Relaxed structures from a DFT study of Co on B's site in BP (F-43m)

They can include metastable forms and reference structures, such as a clean host or a free molecule. Learned potentials proposed many of the starting structures, and made any amorphous part.

A periodic cell (B26CoP27), relaxed in r2SCAN:
54
Lattice="-6.8043 0 6.8043 0 6.8043 6.8043 -6.8043 6.8043 0" pbc="T T T"
B -2.337 2.341 0.036
B -4.464 4.464 0.036
B -2.257 0.005 2.252
B -4.548 2.256 2.31
B -2.255 4.55 2.31
P -3.402 3.403 3.417
P -5.673 5.675 3.39
P -7.934 7.936 3.39
B -6.83 2.302 4.549
B -9.068 4.542 4.541
B -4.545 4.546 4.543
B -6.804 6.805 4.536
B -9.063 9.065 4.543
B -4.539 9.069 4.541
B -6.778 11.308 4.549
B -11.317 6.786 4.553
B -2.291 6.825 4.552
P -5.68 3.417 5.67
P -7.935 5.676 5.67
P -3.413 5.681 5.671
P -10.194 7.93 5.671
P -5.673 7.935 5.669
P -7.927 10.194 5.67
B -4.54 2.267 6.78
B -6.808 4.546 6.821
B -2.263 4.539 6.78
B -9.066 6.801 6.821
B -4.542 6.81 6.821
B -6.799 9.065 6.821
P -7.946 3.42 7.949
P -10.191 5.662 7.949
P -5.674 5.677 7.95
P -12.482 7.934 7.923
P -7.933 7.934 7.949
P -3.416 7.948 7.95
P -10.206 10.208 7.935
P -5.662 10.191 7.95
P -7.929 12.481 7.924
B -6.804 2.26 9.056
B -11.35 6.802 9.056
B -6.804 6.805 9.105
B -9.074 9.077 9.074
B -11.338 11.338 9.075
B -6.803 11.351 9.057
P -10.219 7.944 10.193
P -12.471 10.188 10.188
P -7.941 10.227 10.188
P -10.193 12.471 10.193
P -7.922 5.682 10.251
P -5.685 7.928 10.251
P -8.104 8.12 12.478
P -10.205 10.207 12.468
P -12.308 12.295 12.482
Co -6.805 6.805 13.348

A periodic cell (B26CoP27, atomic moments summing to 1.5 μB), relaxed in r2SCAN:
54
Lattice="-6.8043 0 6.8043 0 6.8043 6.8043 -6.8043 6.8043 0" pbc="T T T"
B -4.535 2.269 2.268
B -6.795 4.525 2.292
B -2.268 4.537 2.268
B -9.08 6.816 2.291
B -4.527 6.795 2.291
B -6.813 9.086 2.292
P -3.401 3.403 3.403
P -5.67 5.671 3.414
P -7.938 7.94 3.414
B -9.073 4.536 4.541
B -6.804 6.805 4.55
B -4.534 9.075 4.541
B -4.534 4.536 4.55
B -9.073 9.075 4.55
P -5.679 3.401 5.668
P -7.941 5.669 5.671
P -3.398 5.68 5.668
P -10.209 7.931 5.668
P -5.667 7.941 5.671
P -7.928 10.21 5.667
B -4.546 2.261 6.793
B -6.806 4.537 6.811
B -2.256 4.546 6.793
B -9.075 6.803 6.811
B -4.533 6.808 6.811
B -6.802 9.074 6.811
P -7.94 3.399 7.93
P -10.213 5.668 7.93
P -5.671 5.674 7.934
P -7.937 7.937 7.934
P -3.395 7.942 7.93
P -10.206 10.208 7.944
P -5.668 10.212 7.931
P -12.44 7.98 8.036
P -7.971 12.435 8.036
B -4.539 4.54 9.074
B -6.804 6.805 9.076
B -9.069 9.071 9.074
P -7.937 5.671 10.201
P -10.204 7.941 10.204
P -5.67 7.94 10.201
P -12.474 10.208 10.203
P -7.938 10.207 10.203
P -10.208 12.474 10.204
B -6.799 4.519 11.319
B -9.087 6.807 11.321
B -4.521 6.804 11.321
B -6.808 9.092 11.32
P -8.02 8.03 12.396
P -12.392 12.385 12.396
P -10.206 10.207 12.478
Co -6.804 6.805 13.576
B -9.088 9.092 13.598
B -11.324 11.323 13.598

A periodic cell (B26CoP27, charge -2), relaxed in r2SCAN:
54
Lattice="-6.8043 0 6.8043 0 6.8043 6.8043 -6.8043 6.8043 0" pbc="T T T"
B -4.533 2.267 2.28
B -6.801 4.557 2.298
B -9.045 6.804 2.295
B -4.546 6.825 2.296
B -6.789 9.07 2.301
P -3.394 3.41 3.414
P -5.66 5.678 3.425
P -7.931 7.948 3.425
B -9.069 4.541 4.548
B -4.525 4.543 4.573
B -6.796 6.813 4.569
B -9.067 9.082 4.573
P -5.676 3.394 5.678
P -7.938 5.673 5.683
P -3.375 5.692 5.68
P -10.218 7.933 5.679
P -5.655 7.952 5.683
P -7.917 10.231 5.678
B -9.084 2.301 6.801
B -11.313 4.52 6.8
B -6.8 4.539 6.827
B -9.074 6.808 6.828
B -4.519 6.817 6.828
B -11.371 9.047 6.826
B -6.792 9.087 6.826
B -9.026 11.383 6.827
P -7.933 3.392 7.948
P -10.224 5.676 7.946
P -5.661 5.679 7.949
P -7.931 7.947 7.948
P -3.37 7.949 7.947
P -10.198 10.215 7.933
P -5.658 10.233 7.948
P -12.526 7.902 8.008
P -7.87 12.529 8.002
B -9.059 4.553 9.085
B -6.797 6.812 9.096
B -9.068 9.085 9.085
B -11.328 11.344 9.085
P -7.931 5.678 10.228
P -10.206 7.943 10.202
P -5.661 7.947 10.227
P -12.47 10.208 10.204
P -7.926 10.223 10.201
P -10.19 12.487 10.2
B -9.088 6.842 11.326
B -6.825 9.107 11.324
B -13.572 11.322 11.325
B -11.31 13.587 11.326
B -11.328 9.085 11.354
P -8.035 8.065 12.405
P -12.364 12.365 12.407
P -10.198 10.215 12.492
Co -6.794 6.817 13.441

A periodic cell (B26CoP27, charge -2, atomic moments summing to 1.5 μB), relaxed in r2SCAN:
54
Lattice="-6.8043 0 6.8043 0 6.8043 6.8043 -6.8043 6.8043 0" pbc="T T T"
B -4.502 4.501 0.002
P -3.401 3.403 3.406
P -5.675 5.675 3.386
P -7.933 7.936 3.386
B -6.833 2.3 4.539
B -9.073 4.536 4.544
B -4.542 4.545 4.547
B -6.804 6.805 4.543
B -9.065 9.065 4.547
B -4.535 9.075 4.544
B -6.774 11.311 4.539
P -5.672 3.4 5.671
P -7.938 5.672 5.672
P -3.394 5.675 5.671
P -10.213 7.936 5.671
P -5.669 7.939 5.671
P -7.934 10.211 5.671
B -9.106 2.306 6.806
B -6.804 4.538 6.819
B -9.073 6.805 6.818
B -4.534 6.806 6.818
B -11.336 9.081 6.826
B -6.803 9.073 6.819
B -9.076 11.334 6.826
P -7.937 3.395 7.942
P -10.216 5.671 7.942
P -5.669 5.672 7.949
P -12.476 7.946 7.942
P -7.938 7.939 7.949
P -3.391 7.939 7.942
P -10.206 10.208 7.926
P -5.67 10.216 7.942
P -7.937 12.468 7.943
B -9.062 4.548 9.088
B -11.35 6.825 9.073
B -6.804 6.806 9.1
B -13.588 9.068 9.074
B -9.077 9.077 9.086
B -4.545 9.063 9.088
B -11.335 11.338 9.086
B -6.824 11.347 9.074
B -9.062 13.59 9.074
P -7.933 5.675 10.24
P -10.217 7.929 10.197
P -5.674 7.936 10.24
P -12.483 10.197 10.197
P -7.928 10.218 10.197
P -10.194 12.486 10.198
B -9.097 6.837 11.342
B -11.314 13.578 11.342
P -8.056 8.068 12.429
P -12.357 12.348 12.43
P -10.206 10.208 12.482
Co -6.805 6.805 13.432

A periodic cell (B26CoP27, charge -1, atomic moments summing to 0.7 μB), relaxed in r2SCAN:
54
Lattice="-6.8043 0 6.8043 0 6.8043 6.8043 -6.8043 6.8043 0" pbc="T T T"
B -2.31 2.315 0.009
B -4.493 4.491 0.009
B -4.542 2.26 2.289
B -6.806 4.545 2.276
B -2.26 4.546 2.289
B -9.059 6.802 2.273
B -4.549 6.809 2.273
B -6.801 9.066 2.276
P -3.401 3.403 3.413
P -5.671 5.673 3.406
P -7.936 7.938 3.406
B -6.828 2.3 4.528
B -9.072 4.537 4.543
B -4.535 9.074 4.542
B -4.539 4.541 4.555
B -6.804 6.806 4.552
B -9.069 9.07 4.555
P -5.681 3.402 5.671
P -7.94 5.67 5.674
P -3.398 5.682 5.672
P -10.21 7.929 5.672
P -5.667 7.941 5.674
P -7.926 10.209 5.671
B -4.559 2.248 6.801
B -6.807 4.538 6.82
B -2.243 4.558 6.801
B -9.074 6.801 6.82
B -4.533 6.81 6.82
B -6.8 9.073 6.82
P -7.943 3.401 7.944
P -10.212 5.666 7.943
P -5.67 5.673 7.945
P -7.937 7.937 7.944
P -3.396 7.945 7.943
P -10.206 10.208 7.93
P -5.664 10.209 7.944
P -12.508 7.915 7.969
P -7.903 12.5 7.969
B -6.804 6.805 9.094
B -9.075 9.077 9.076
B -11.336 11.338 9.076
P -7.931 5.677 10.232
P -10.217 7.938 10.194
P -5.676 7.934 10.232
P -12.476 10.194 10.192
P -7.935 10.221 10.192
P -10.195 12.477 10.194
B -9.098 6.828 11.334
B -13.583 11.31 11.332
B -11.313 13.587 11.334
P -8.073 8.088 12.427
P -12.339 12.327 12.427
P -10.206 10.207 12.481
Co -6.804 6.805 13.401

A periodic cell (B26CoP27, charge -1, atomic moments summing to 2.2 μB), relaxed in r2SCAN:
54
Lattice="-6.8043 0 6.8043 0 6.8043 6.8043 -6.8043 6.8043 0" pbc="T T T"
Co -6.803 6.806 0.022
B -9.09 6.799 2.29
P -3.402 3.403 3.394
P -5.672 5.673 3.391
P -7.935 7.938 3.391
B -9.073 4.536 4.542
B -4.538 4.54 4.539
B -6.804 6.805 4.538
B -9.069 9.071 4.539
B -4.535 9.075 4.542
P -5.671 3.4 5.665
P -7.938 5.671 5.667
P -3.398 5.673 5.665
P -10.209 7.938 5.665
P -5.67 7.939 5.667
P -7.936 10.21 5.665
B -6.803 4.535 6.809
B -9.073 6.806 6.809
B -4.534 6.805 6.809
B -11.319 9.095 6.811
B -6.804 9.075 6.809
B -9.092 11.32 6.811
P -7.937 3.395 7.931
P -10.214 5.671 7.931
P -5.669 5.67 7.936
P -7.938 7.94 7.937
P -3.393 7.939 7.931
P -10.206 10.208 7.93
P -5.67 10.215 7.931
P -12.394 8.022 8.019
P -8.017 12.394 8.019
B -9.068 4.54 9.07
B -11.322 6.812 9.094
B -6.804 6.805 9.078
B -13.599 9.092 9.094
B -9.071 9.073 9.081
B -4.539 9.07 9.07
B -11.34 11.342 9.081
B -6.812 11.323 9.093
P -7.937 5.672 10.208
P -10.203 7.932 10.208
P -5.671 7.938 10.207
P -12.482 10.21 10.207
P -7.929 10.205 10.207
P -10.208 12.484 10.207
B -9.087 6.818 11.329
B -6.817 9.089 11.329
B -13.595 11.326 11.33
B -11.325 13.597 11.329
P -8.008 8.012 12.402
P -12.404 12.403 12.402
P -10.206 10.208 12.48
B -9.085 9.088 13.592
B -11.327 11.328 13.592

A periodic cell (B26CoP27, charge +1, atomic moments summing to 0.8 μB), relaxed in r2SCAN:
54
Lattice="-6.8043 0 6.8043 0 6.8043 6.8043 -6.8043 6.8043 0" pbc="T T T"
B -2.304 2.307 0.013
B -4.499 4.5 0.013
B -2.276 0.019 2.27
B -4.542 2.263 2.285
B -0.011 2.281 2.27
B -6.791 4.526 2.27
B -2.261 4.543 2.285
B -4.527 6.788 2.27
P -3.401 3.403 3.402
P -5.675 5.675 3.398
P -7.933 7.936 3.398
B -6.804 2.287 4.537
B -9.07 4.539 4.543
B -4.54 4.541 4.535
B -11.327 6.813 4.54
B -6.804 6.806 4.537
B -2.28 6.798 4.54
B -9.067 9.069 4.535
B -4.538 9.071 4.543
B -6.803 11.324 4.537
P -5.678 3.418 5.667
P -7.936 5.674 5.668
P -3.416 5.678 5.668
P -10.191 7.933 5.668
P -5.672 7.937 5.668
P -7.929 10.193 5.667
B -4.525 2.281 6.771
B -6.807 4.544 6.812
B -2.278 4.525 6.771
B -9.067 6.801 6.812
B -4.54 6.809 6.812
B -6.801 9.067 6.812
P -7.943 3.415 7.935
P -10.195 5.665 7.935
P -5.673 5.676 7.938
P -7.934 7.934 7.938
P -3.412 7.946 7.935
P -5.665 10.196 7.934
P -12.413 8.004 7.994
P -10.206 10.208 7.951
P -7.998 12.412 7.994
B -4.54 4.54 9.075
B -6.804 6.805 9.084
B -9.068 9.07 9.075
P -7.928 5.678 10.219
P -10.207 7.948 10.205
P -5.679 7.933 10.219
P -12.467 10.203 10.203
P -7.944 10.212 10.203
P -10.204 12.467 10.205
P -8.05 8.06 12.437
P -12.362 12.356 12.437
P -10.206 10.207 12.471
Co -6.803 6.806 13.548

A periodic cell (B63CoP64, charge +2), relaxed in r2SCAN:
128
Lattice="-9.0723 0 9.0723 0 9.0723 9.0723 -9.0723 9.0723 0" pbc="T T T"
B -2.279 2.283 0.019
B -4.533 4.533 0.009
B -6.783 6.789 0.014
B -2.296 0.027 2.296
B -4.539 2.273 2.27
B -0.02 2.286 2.282
B -6.803 4.538 2.268
B -2.271 4.54 2.271
B -9.058 6.787 2.291
B -4.534 6.803 2.27
B -6.789 9.063 2.283
P -3.403 3.405 3.402
P -5.67 5.673 3.401
P -7.939 7.942 3.412
P -10.205 10.208 3.416
B -4.537 0.018 4.536
B -6.803 2.272 4.532
B -2.27 2.272 4.539
B -9.062 4.531 4.539
B -4.537 4.538 4.538
B -0.012 4.535 4.534
B -11.337 6.805 4.542
B -6.802 6.803 4.538
B -2.27 6.805 4.534
B -9.072 9.072 4.541
B -4.534 9.069 4.537
B -6.806 11.335 4.537
P -5.672 3.403 5.67
P -7.939 5.673 5.671
P -3.401 5.674 5.67
P -10.205 7.941 5.675
P -5.671 7.94 5.67
P -12.471 10.209 5.672
P -7.939 10.206 5.674
P -10.207 12.474 5.672
B -6.779 0.027 6.778
B -9.054 2.281 6.794
B -4.533 2.271 6.802
B -11.338 4.538 6.806
B -6.802 4.54 6.801
B -2.268 4.537 6.803
B -13.602 6.805 6.805
B -9.072 6.804 6.805
B -4.538 6.804 6.801
B -0.016 6.79 6.782
B -11.34 9.072 6.806
B -6.804 9.071 6.805
B -2.28 9.064 6.792
B -9.072 11.341 6.805
B -4.537 11.336 6.805
B -6.806 13.604 6.805
P -7.94 3.414 7.938
P -10.206 5.674 7.939
P -5.673 5.675 7.936
P -12.471 7.941 7.94
P -7.939 7.939 7.938
P -3.413 7.944 7.937
P -14.729 10.208 7.939
P -10.205 10.207 7.938
P -5.674 10.207 7.939
P -12.471 12.474 7.935
P -7.94 12.473 7.94
P -10.203 14.736 7.939
B -6.791 2.285 9.051
B -9.073 4.541 9.073
B -4.538 4.534 9.058
B -11.34 6.804 9.073
B -6.804 6.805 9.072
B -2.29 6.788 9.054
B -13.604 9.072 9.073
B -9.072 9.072 9.072
B -4.54 9.073 9.072
B -11.339 11.34 9.072
B -6.804 11.341 9.073
B -9.072 13.608 9.072
Co -9.069 18.09 9.086
P -10.207 3.414 10.205
P -12.473 5.673 10.206
P -7.94 5.675 10.205
P -14.734 7.942 10.206
P -10.206 7.939 10.204
P -5.674 7.942 10.204
P -12.47 10.206 10.204
P -7.939 10.207 10.204
P -3.415 10.21 10.204
P -14.733 12.484 10.217
P -10.204 12.472 10.203
P -5.672 12.476 10.206
P -12.491 14.727 10.218
P -7.941 14.737 10.203
P -16.942 10.283 10.275
P -10.315 16.922 10.314
B -6.806 4.539 11.339
B -9.073 6.805 11.34
B -4.542 6.805 11.339
B -11.34 9.071 11.34
B -6.805 9.073 11.339
B -13.607 11.336 11.339
B -9.071 11.34 11.339
B -11.338 13.603 11.339
P -10.208 5.674 12.471
P -12.474 7.939 12.472
P -7.94 7.942 12.469
P -14.733 10.21 12.484
P -10.205 10.207 12.469
P -5.673 10.211 12.47
P -17 12.484 12.484
P -12.476 12.473 12.476
P -7.937 12.475 12.47
P -14.742 14.741 12.473
P -10.216 14.726 12.49
P -12.492 16.996 12.491
B -6.806 6.805 13.602
B -9.072 9.073 13.604
B -11.338 11.336 13.607
B -13.608 13.608 13.609
P -10.207 7.943 14.732
P -12.483 10.21 14.733
P -7.94 10.209 14.729
P -14.742 12.472 14.739
P -10.215 12.481 14.735
P -17 14.729 14.726
P -12.473 14.741 14.741
P -14.727 16.997 14.726
P -16.908 16.927 16.905
P -10.267 10.272 16.951
P -12.482 12.482 16.999
P -14.727 14.728 16.998

A periodic cell (B63CoP64, charge -1, atomic moments summing to 0.8 μB), relaxed in r2SCAN:
128
Lattice="-9.0723 0 9.0723 0 9.0723 9.0723 -9.0723 9.0723 0" pbc="T T T"
B -2.241 0 2.24
P -3.398 3.396 3.393
P -5.67 5.667 3.398
P -7.929 7.936 3.397
P -10.194 10.207 3.391
B -4.536 4.527 4.531
B -6.805 6.798 4.536
B -9.067 9.066 4.529
B -11.335 11.33 4.529
P -5.674 3.396 5.668
P -7.939 5.664 5.665
P -3.402 5.667 5.664
P -10.204 7.938 5.663
P -5.667 7.939 5.662
P -12.475 10.206 5.666
P -7.936 10.206 5.663
P -10.205 12.473 5.662
B -6.812 4.523 6.806
B -9.072 6.798 6.799
B -4.537 6.8 6.801
B -11.34 9.067 6.799
B -6.803 9.068 6.798
B -13.613 11.33 6.805
B -9.071 11.336 6.798
B -11.341 13.598 6.799
B -9.072 15.861 6.796
P -7.946 3.383 7.938
P -10.206 5.667 7.933
P -5.671 5.665 7.932
P -12.476 7.938 7.936
P -7.937 7.936 7.932
P -3.397 7.939 7.924
P -14.751 10.204 7.945
P -10.206 10.206 7.934
P -5.668 10.206 7.931
P -12.477 12.472 7.934
P -7.938 12.473 7.933
P -10.208 14.734 7.929
Co -9.09 0.175 9.043
B -9.072 4.526 9.067
B -11.34 6.798 9.068
B -6.803 6.798 9.067
B -13.61 9.066 9.071
B -9.072 9.067 9.068
B -4.532 9.066 9.062
B -11.341 11.336 9.069
B -6.802 11.335 9.066
B -15.85 11.355 9.09
B -13.601 13.612 9.07
B -9.072 13.602 9.067
B -11.338 15.864 9.066
B -6.8 15.861 9.065
P -10.199 3.383 10.193
P -12.475 5.664 10.2
P -7.938 5.666 10.201
P -14.745 7.938 10.208
P -10.207 7.936 10.203
P -5.667 7.938 10.198
P -12.476 10.206 10.203
P -7.938 10.205 10.201
P -3.391 10.206 10.186
P -14.728 12.49 10.204
P -10.206 12.474 10.201
P -5.667 12.473 10.198
P -12.474 14.743 10.195
P -7.935 14.735 10.204
P -10.18 16.96 10.19
P -16.887 10.245 10.333
B -11.333 4.523 11.327
B -13.605 6.799 11.333
B -9.072 6.798 11.336
B -4.531 6.804 11.332
B -11.341 9.068 11.336
B -6.803 9.067 11.335
B -13.604 11.34 11.34
B -9.073 11.336 11.336
B -4.53 11.33 11.329
B -15.871 13.612 11.341
B -11.337 13.611 11.334
B -6.803 13.598 11.335
B -9.07 15.862 11.34
B -15.819 9.075 11.394
B -18.12 11.358 11.366
P -10.207 5.664 12.469
P -12.479 7.939 12.472
P -7.941 7.939 12.47
P -14.719 10.203 12.493
P -10.207 10.205 12.469
P -5.67 10.207 12.468
P -17.009 12.492 12.486
P -12.471 12.479 12.466
P -7.94 12.474 12.471
P -14.74 14.75 12.471
P -10.198 14.744 12.467
P -12.465 17.014 12.46
B -11.338 6.8 13.601
B -6.807 6.803 13.608
B -13.612 9.08 13.599
B -9.076 9.066 13.606
B -4.535 9.071 13.602
B -15.872 11.341 13.607
B -11.344 11.34 13.599
B -6.809 11.33 13.607
B -18.141 13.612 13.611
B -13.608 13.609 13.603
B -9.078 13.616 13.591
B -11.336 15.876 13.598
P -10.214 7.939 14.74
P -12.504 10.202 14.706
P -7.951 10.207 14.746
P -14.745 12.478 14.741
P -10.206 12.497 14.715
P -17.017 14.741 14.736
P -12.475 14.75 14.735
P -14.75 17.013 14.744
B -11.402 9.077 15.807
B -9.095 11.367 15.834
B -6.827 9.072 15.894
B -13.611 11.34 15.866
B -15.878 13.612 15.873
B -11.344 13.611 15.866
B -13.613 15.876 15.874
P -10.362 10.29 16.848
P -12.495 12.496 17.004
P -14.742 14.742 17.011
P -17.022 16.951 17.024
B -11.375 11.367 18.116
B -13.619 13.615 18.133

A periodic cell (B63CoP64), relaxed in r2SCAN:
128
Lattice="-9.0723 0 9.0723 0 9.0723 9.0723 -9.0723 9.0723 0" pbc="T T T"
B -2.364 2.365 0.01
B -4.537 4.538 0.004
B -6.711 6.711 0.009
B -4.546 2.269 2.279
B -6.804 4.525 2.279
B -2.268 4.547 2.278
B -4.525 6.805 2.278
P -3.403 3.404 3.405
P -5.668 5.668 3.405
P -7.938 7.937 3.394
P -10.206 10.206 3.393
B -4.527 0.001 4.528
B -2.266 2.267 4.532
B -9.074 4.548 4.527
B -4.536 4.537 4.543
B 0.001 4.528 4.528
B -11.335 6.813 4.522
B -6.806 6.806 4.533
B -9.072 9.073 4.527
B -4.546 9.074 4.528
B -6.813 2.26 4.559
B -2.26 6.813 4.557
P -5.671 3.4 5.679
P -7.939 5.673 5.668
P -3.4 5.671 5.679
P -10.203 7.941 5.665
P -5.673 7.939 5.667
P -12.471 10.206 5.668
P -7.94 10.204 5.664
P -10.205 12.471 5.668
B -9.088 2.299 6.801
B -11.347 4.548 6.8
B -6.808 4.54 6.806
B -13.598 6.798 6.8
B -9.073 6.807 6.802
B -4.54 6.809 6.806
B -15.848 9.056 6.805
B -11.338 9.072 6.802
B -6.805 9.074 6.801
B -2.298 9.088 6.801
B -13.607 11.336 6.807
B -9.07 11.34 6.801
B -4.547 11.348 6.801
B -11.336 13.606 6.806
B -9.056 15.849 6.805
P -7.944 3.409 7.94
P -10.208 5.674 7.936
P -5.671 5.671 7.938
P -12.47 7.935 7.937
P -7.94 7.941 7.936
P -3.408 7.943 7.939
P -14.737 10.198 7.941
P -10.205 10.206 7.936
P -5.674 10.208 7.936
P -12.472 12.472 7.936
P -7.935 12.47 7.936
P -10.199 14.736 7.94
B -6.806 2.266 9.061
B -9.078 4.542 9.074
B -4.536 4.537 9.066
B -11.338 6.806 9.075
B -6.807 6.807 9.071
B -2.265 6.806 9.06
B -13.601 9.067 9.074
B -9.073 9.074 9.074
B -4.541 9.078 9.073
B -11.339 11.339 9.072
B -6.805 11.34 9.074
B -9.067 13.602 9.074
P -10.22 3.416 10.206
P -12.474 5.671 10.209
P -7.941 5.673 10.206
P -14.726 7.924 10.207
P -10.206 7.939 10.209
P -5.674 7.941 10.205
P -17.008 10.203 10.21
P -12.471 10.203 10.207
P -7.939 10.207 10.21
P -3.417 10.22 10.206
P -14.742 12.474 10.203
P -10.203 12.47 10.206
P -5.671 12.473 10.209
P -12.473 14.742 10.203
P -7.924 14.725 10.207
P -10.201 17.009 10.207
B -9.08 2.265 11.323
B -6.807 4.534 11.334
B -9.072 6.807 11.345
B -4.534 6.808 11.332
B -15.878 9.064 11.324
B -11.338 9.073 11.346
B -6.807 9.073 11.345
B -2.265 9.08 11.323
B -13.61 11.34 11.333
B -9.074 11.338 11.347
B -11.338 13.611 11.333
B -9.064 15.878 11.324
P -10.205 5.676 12.485
P -12.468 7.939 12.485
P -7.94 7.939 12.481
P -14.746 10.204 12.462
P -10.206 10.204 12.483
P -5.678 10.205 12.485
P -17.015 12.47 12.462
P -12.476 12.476 12.466
P -7.939 12.466 12.485
P -14.74 14.741 12.466
P -10.204 14.746 12.461
P -12.47 17.015 12.461
B -9.072 9.072 13.623
B -15.883 11.336 13.594
B -11.345 11.346 13.604
B -13.609 13.609 13.601
B -15.872 15.873 13.605
P -12.492 10.214 14.728
P -14.748 12.468 14.728
P -10.213 12.494 14.727
P -17.002 14.725 14.73
P -12.469 14.748 14.728
P -14.724 17.003 14.729
P -10.195 7.948 14.772
P -7.95 10.194 14.773
B -15.869 13.6 15.872
P -10.383 10.384 16.991
P -12.519 12.519 17.008
P -14.701 14.701 17.007
P -16.841 16.84 17.004
Co -9.076 9.079 17.903

A periodic cell (B63CoP64, charge +2), relaxed in r2SCAN:
128
Lattice="-9.0723 0 9.0723 0 9.0723 9.0723 -9.0723 9.0723 0" pbc="T T T"
B -2.287 2.288 0.02
B -4.536 4.536 0.015
B -6.785 6.788 0.019
B -2.282 0.018 2.281
B -4.541 2.27 2.272
B -0.02 2.287 2.285
B -6.803 4.533 2.271
B -2.272 4.541 2.273
B -9.053 6.789 2.285
B -4.533 6.801 2.272
B -6.783 9.055 2.289
P -3.401 3.4 3.402
P -5.672 5.67 3.402
P -7.94 7.94 3.417
P -10.207 10.206 3.415
B -4.535 0.01 4.536
B -6.8 2.272 4.533
B -2.271 2.27 4.541
B -9.061 4.538 4.536
B -4.536 4.536 4.534
B -0.013 4.535 4.536
B -11.34 6.806 4.538
B -6.802 6.802 4.54
B -2.272 6.8 4.533
B -9.074 9.074 4.544
B -4.537 9.058 4.537
B -6.805 11.341 4.54
P -5.669 3.402 5.67
P -7.938 5.672 5.673
P -3.403 5.669 5.671
P -10.208 7.937 5.674
P -5.673 7.937 5.675
P -12.474 10.205 5.672
P -7.937 10.208 5.674
P -10.206 12.472 5.673
B -6.788 0.018 6.787
B -9.053 2.29 6.783
B -4.532 2.272 6.802
B -11.339 4.539 6.806
B -6.8 4.54 6.801
B -2.271 4.533 6.802
B -13.606 6.806 6.806
B -9.071 6.806 6.805
B -4.54 6.8 6.803
B -0.02 6.787 6.784
B -11.34 9.074 6.804
B -6.806 9.072 6.806
B -2.291 9.053 6.781
B -9.075 11.339 6.806
B -4.539 11.339 6.806
B -6.806 13.606 6.806
P -7.938 3.415 7.938
P -10.206 5.675 7.938
P -5.672 5.67 7.94
P -12.469 7.938 7.937
P -7.939 7.938 7.94
P -3.417 7.939 7.94
P -14.73 10.206 7.938
P -10.206 10.205 7.94
P -5.675 10.207 7.938
P -12.474 12.473 7.94
P -7.937 12.469 7.937
P -10.205 14.728 7.94
B -6.786 2.288 9.053
B -9.072 4.543 9.072
B -4.536 4.536 9.063
B -11.339 6.806 9.073
B -6.805 6.805 9.072
B -2.286 6.789 9.053
B -13.6 9.074 9.07
B -9.073 9.073 9.072
B -4.545 9.073 9.074
B -11.34 11.341 9.071
B -6.806 11.339 9.074
B -9.073 13.6 9.072
P -10.206 3.416 10.206
P -12.471 5.673 10.207
P -7.938 5.674 10.207
P -14.726 7.94 10.204
P -10.205 7.939 10.206
P -5.675 7.936 10.207
P -12.47 10.208 10.207
P -7.939 10.205 10.207
P -3.416 10.205 10.207
P -14.73 12.487 10.215
P -10.208 12.47 10.208
P -5.673 12.471 10.207
P -12.488 14.73 10.214
P -7.94 14.728 10.204
P -16.927 10.288 10.288
P -10.288 16.927 10.287
B -6.805 4.538 11.339
B -9.073 6.805 11.339
B -4.537 6.806 11.339
B -11.34 9.072 11.339
B -6.805 9.073 11.34
B -13.606 11.341 11.339
B -9.071 11.341 11.339
B -11.339 13.609 11.338
P -10.205 5.672 12.472
P -12.471 7.938 12.472
P -7.937 7.937 12.469
P -14.727 10.218 12.489
P -10.206 10.207 12.47
P -5.672 10.204 12.474
P -17 12.487 12.487
P -12.473 12.476 12.474
P -7.939 12.472 12.474
P -14.742 14.743 12.473
P -10.214 14.73 12.488
P -12.485 17.002 12.485
B -6.805 6.806 13.605
B -9.071 9.073 13.6
B -11.339 11.34 13.605
B -13.608 13.611 13.607
P -10.204 7.939 14.726
P -12.49 10.218 14.727
P -7.938 10.205 14.729
P -14.74 12.477 14.742
P -10.217 12.489 14.728
P -16.999 14.727 14.727
P -12.475 14.742 14.743
P -14.729 17 14.729
P -10.29 10.289 16.924
P -16.926 16.924 16.924
P -12.488 12.488 17
P -14.727 14.728 17.001
Co -9.07 9.074 18.138
